Relaxed structures: Mo3VTe8

One point defect at a time was put into Mo3VTe8: Te vacancy (site 3 of 4); V interstitial. The perfect cell has 24 atoms. Its lattice was held, and the atoms relaxed.

A neutral Te vacancy (site 3 of 4) in Mo3VTe8 (Pmm2), 24-atom cell, spin-polarized, relaxed in r2SCAN+rVV10 (doubtful):
{"group": "Amm2", "cell": {"a": 14.055, "b": 7.098, "c": 12.36}, "sites": [["Mo", "2a", 0, 0, 0.1658], ["Mo", "2a", 0, 0, 0.6652], ["Mo", "4d", 0, 0.2487, 0.4155], ["Mo", "4e", 0.5, 0.1731, 0.5692], ["Te", "2b", 0.5, 0, 0.1743], ["Te", "4c", 0.1262, 0, 0.8324], ["Te", "4c", 0.1277, 0, 0.3316], ["Te", "4c", 0.3547, 0, 0.6718], ["Te", "8f", 0.127, 0.2494, 0.0819], ["Te", "8f", 0.3672, 0.2407, 0.9125], ["V", "2b", 0.5, 0, 0.3847], ["V", "2b", 0.5, 0, 0.8234]]}

A neutral Te vacancy (site 3 of 4) in Mo3VTe8 (Pmm2), 24-atom cell, spin-polarized, relaxed in rVV10:
23
Lattice="-7.2158 0 0 3.6079 0 6.2746 0 14.0154 0" pbc="T T T"
Mo -4.859 7.086 0.869
Mo -2.357 7.086 0.869
Te -5.418 1.893 1.028
Te -1.798 1.893 1.028
Te -5.418 12.278 1.028
Te -1.798 12.278 1.028
Mo -3.608 0.078 2.068
Mo 0 0.078 2.082
Te -3.608 5.024 2.173
Te 0 7.087 2.195
Te -3.608 9.149 2.173
V -3.608 7.087 4.023
Te -3.608 1.873 4.172
Te 0 1.905 4.161
Te -3.608 12.298 4.172
Te 0 12.266 4.16
V 0 7.088 4.832
Mo -1.79 0.078 5.214
Mo 1.79 0.078 5.214
Te -1.874 5.208 5.175
Te 1.874 5.208 5.175
Te -1.874 8.966 5.175
Te 1.874 8.966 5.175

A neutral V interstitial in Mo3VTe8 (Pmm2), 24-atom cell, spin-polarized, relaxed in r2SCAN+rVV10 (doubtful: the result may have an error that comes from the set-up or the analysis):
{"group": "Amm2", "cell": {"a": 14.055, "b": 7.098, "c": 12.36}, "sites": [["Mo", "2a", 0, 0, 0.1606], ["Mo", "2a", 0, 0, 0.6609], ["Mo", "4d", 0, 0.2489, 0.9104], ["Mo", "4e", 0.5, 0.2073, 0.09], ["Te", "4c", 0.1265, 0, 0.3278], ["Te", "4c", 0.1277, 0, 0.8268], ["Te", "4c", 0.3528, 0, 0.1635], ["Te", "4c", 0.3778, 0, 0.6603], ["Te", "8f", 0.1268, 0.2493, 0.5767], ["Te", "8f", 0.3764, 0.2463, 0.9088], ["V", "2b", 0.5, 0, 0.2982], ["V", "2b", 0.5, 0, 0.4873], ["V", "2b", 0.5, 0, 0.8251]]}

A neutral V interstitial in Mo3VTe8 (Pmm2), 24-atom cell, spin-polarized, relaxed in rVV10 (doubtful: the result may have an error that comes from the set-up or the analysis):
{"group": "Amm2", "cell": {"a": 14.015, "b": 7.216, "c": 12.549}, "sites": [["Mo", "2a", 0, 0, 0.1608], ["Mo", "2a", 0, 0, 0.6611], ["Mo", "4d", 0, 0.2486, 0.9105], ["Mo", "4e", 0.5, 0.2078, 0.091], ["Te", "4c", 0.1288, 0, 0.3282], ["Te", "4c", 0.1303, 0, 0.8269], ["Te", "4c", 0.3501, 0, 0.1637], ["Te", "4c", 0.3756, 0, 0.66], ["Te", "8f", 0.1291, 0.2491, 0.5768], ["Te", "8f", 0.3749, 0.246, 0.9086], ["V", "2b", 0.5, 0, 0.2967], ["V", "2b", 0.5, 0, 0.4868], ["V", "2b", 0.5, 0, 0.824]]}
